Relaxed structures: Fe3Co2Ni

In Fe3Co2Ni, every Ni atom was replaced by Mn, Pd or Pt. Each began in the structure of Fe3Co2Ni, and the atoms and the lattice relaxed within its symmetry.

Fe3Co2Pd (P4/mmm), held on the lattice of Fe3Co2Ni, spin-polarized, relaxed in PBEsol (Quantum ESPRESSO):
{"group": "P4/mmm", "cell": {"a": 2.838, "c": 8.181}, "sites": [["Co", "2h", 0.5, 0.5, 0.16], ["Fe", "1a", 0, 0, 0], ["Fe", "2g", 0, 0, 0.3102], ["Pd", "1d", 0.5, 0.5, 0.5]]}
